Relaxed structures from a DFT study of SnO2 (P42/mnm) with As on 4.17% of the Sn sites (1.1×10²¹ cm⁻³); periodic array of neutral dopants, at the undoped r2SCAN lattice

They can include metastable forms, forms that only their symmetry keeps from distorting, and reference structures, such as a clean host or a free molecule. Many lattices were held, and may come from another functional.

A doped cell (1 As, 48 O and 23 Sn atoms), relaxed in r2SCAN on the undoped crystal's lattice:
72
Lattice="0 9.5187 0 -9.5187 0 0 4.7593 4.7593 9.6027" pbc="T T T"
O -8.162 1.354 -0.001
O -0.875 0.875 1.447
O -8.639 8.639 1.448
O -5.699 0.912 1.595
Sn -7.16 2.355 1.597
Sn -2.374 2.375 1.582
O -8.603 3.817 1.594
O -3.833 3.834 1.599
O -5.681 5.681 1.599
O -0.912 5.699 1.595
Sn -7.14 7.141 1.582
Sn -2.355 7.161 1.596
O -3.817 8.603 1.594
O -6.219 3.295 3.195
O -1.432 3.274 3.184
Sn -4.757 4.758 3.207
Sn 0.002 4.758 3.196
O -3.295 6.22 3.195
O 1.438 6.24 3.185
O -6.24 8.082 3.185
O -1.44 8.075 3.194
Sn -4.757 9.517 3.196
Sn 0.003 9.517 3.164
O -3.274 10.952 3.184
O 1.444 10.959 3.194
Sn -7.137 2.378 4.8
O -3.832 3.833 4.816
O 0.926 3.834 4.8
O -5.682 5.682 4.816
O -0.923 5.681 4.8
Sn -7.137 7.137 4.8
Sn -2.378 7.137 4.8
O -3.833 8.593 4.8
O 0.927 8.592 4.785
O -5.682 10.442 4.8
O -0.923 10.441 4.785
Sn -2.377 11.896 4.8
O -6.2 3.316 6.406
O -1.481 3.322 6.416
Sn -4.757 4.758 6.436
Sn 0.002 4.757 6.404
O -3.316 6.2 6.406
O 1.484 6.193 6.416
O -6.192 8.034 6.416
O -1.461 8.054 6.405
Sn -4.758 9.517 6.404
Sn 0.001 9.517 6.394
O -3.322 11 6.415
O 1.464 10.979 6.405
O -0.94 5.671 8.005
Sn -2.401 7.114 8.004
Sn 2.384 7.134 8.018
O -3.844 8.576 8.005
O 0.926 8.594 8.001
O -0.922 10.441 8.001
O 3.848 10.459 8.005
Sn -2.381 11.9 8.017
Sn 2.404 11.92 8.003
O 0.943 13.363 8.005
O 3.884 5.635 8.153
O -3.88 13.399 8.152
O 1.436 6.226 9.601
O -1.483 8.031 9.601
O 3.294 8.083 9.601
Sn -4.758 9.518 9.601
Sn 0.002 9.517 9.602
O -3.29 10.952 9.602
O 1.487 11.003 9.601
O -1.433 12.808 9.601
O 3.406 12.921 9.601
As -4.758 14.276 9.601
Sn 0.001 14.276 9.601
